Relaxed structures: Ta3Ir

In Ta3Ir, one Ta atom in 24 was replaced by Ti, Mn or Hf. All runs used one cell of 32 atoms, in which the atoms and the lattice relaxed.

Ti substituting for Ta in Ta3Ir (Pm-3n), 1 in 24, relaxed in r2SCAN (VASP):
{"group": "I-4m2", "cell": {"a": 10.286, "c": 10.263}, "sites": [["Ir", "8i", 0, 0.2499, 0.3752], ["Ir", "8i", 0, 0.2502, 0.8751], ["Ta", "2a", 0, 0, 0], ["Ta", "2b", 0, 0, 0.5], ["Ta", "2c", 0, 0.5, 0.25], ["Ta", "4e", 0, 0, 0.2499], ["Ta", "4f", 0, 0.5, 0.5025], ["Ta", "16j", 0.125, 0.2508, 0.6256], ["Ta", "16j", 0.1251, 0.2504, 0.1252], ["Ti", "2d", 0, 0.5, 0.75]]}

Ti substituting for Ta in Ta3Ir (Pm-3n), 1 in 24, relaxed in PBEsol (VASP):
{"group": "I-4m2", "cell": {"a": 10.227, "c": 10.199}, "sites": [["Ir", "8i", 0, 0.2499, 0.3753], ["Ir", "8i", 0, 0.2502, 0.8749], ["Ta", "2a", 0, 0, 0], ["Ta", "2b", 0, 0, 0.5], ["Ta", "2c", 0, 0.5, 0.25], ["Ta", "4e", 0, 0, 0.2499], ["Ta", "4f", 0, 0.5, 0.503], ["Ta", "16j", 0.125, 0.2508, 0.6256], ["Ta", "16j", 0.1251, 0.2505, 0.1252], ["Ti", "2d", 0, 0.5, 0.75]]}

Mn substituting for Ta in Ta3Ir (Pm-3n), 1 in 24, spin-polarized, relaxed in r2SCAN (VASP):
{"group": "I-4m2", "cell": {"a": 10.271, "c": 10.242}, "sites": [["Ir", "8i", 0, 0.2502, 0.8757], ["Ir", "8i", 0, 0.2506, 0.3759], ["Mn", "2d", 0, 0.5, 0.75], ["Ta", "2a", 0, 0, 0], ["Ta", "2b", 0, 0, 0.5], ["Ta", "2c", 0, 0.5, 0.25], ["Ta", "4e", 0, 0, 0.2501], ["Ta", "4f", 0, 0.5, 0.5059], ["Ta", "16j", 0.125, 0.2515, 0.6262], ["Ta", "16j", 0.1253, 0.2511, 0.1258]]}

Mn substituting for Ta in Ta3Ir (Pm-3n), 1 in 24, spin-polarized, relaxed in PBEsol (VASP):
{"group": "I-4m2", "cell": {"a": 10.209, "c": 10.161}, "sites": [["Ir", "8i", 0, 0.251, 0.376], ["Ir", "8i", 0, 0.2512, 0.8749], ["Mn", "2d", 0, 0.5, 0.75], ["Ta", "2a", 0, 0, 0], ["Ta", "2b", 0, 0, 0.5], ["Ta", "2c", 0, 0.5, 0.25], ["Ta", "4e", 0, 0, 0.2503], ["Ta", "4f", 0, 0.5, 0.5103], ["Ta", "16j", 0.1251, 0.2519, 0.6259], ["Ta", "16j", 0.1252, 0.2511, 0.1256]]}

Hf substituting for Ta in Ta3Ir (Pm-3n), 1 in 24, relaxed in r2SCAN (VASP):
{"group": "I-4m2", "cell": {"a": 10.302, "c": 10.311}, "sites": [["Hf", "2d", 0, 0.5, 0.75], ["Ir", "8i", 0, 0.2486, 0.8757], ["Ir", "8i", 0, 0.2498, 0.3748], ["Ta", "2a", 0, 0, 0], ["Ta", "2b", 0, 0, 0.5], ["Ta", "2c", 0, 0.5, 0.25], ["Ta", "4e", 0, 0, 0.2499], ["Ta", "4f", 0, 0.5, 0.0032], ["Ta", "16j", 0.125, 0.25, 0.1251], ["Ta", "16j", 0.1252, 0.2492, 0.6249]]}

Hf substituting for Ta in Ta3Ir (Pm-3n), 1 in 24, relaxed in PBEsol (VASP):
{"group": "I-4m2", "cell": {"a": 10.242, "c": 10.246}, "sites": [["Hf", "2d", 0, 0.5, 0.75], ["Ir", "8i", 0, 0.2485, 0.8756], ["Ir", "8i", 0, 0.2498, 0.3749], ["Ta", "2a", 0, 0, 0], ["Ta", "2b", 0, 0, 0.5], ["Ta", "2c", 0, 0.5, 0.25], ["Ta", "4e", 0, 0, 0.2499], ["Ta", "4f", 0, 0.5, 0.0029], ["Ta", "16j", 0.125, 0.2502, 0.1251], ["Ta", "16j", 0.1253, 0.2492, 0.6249]]}
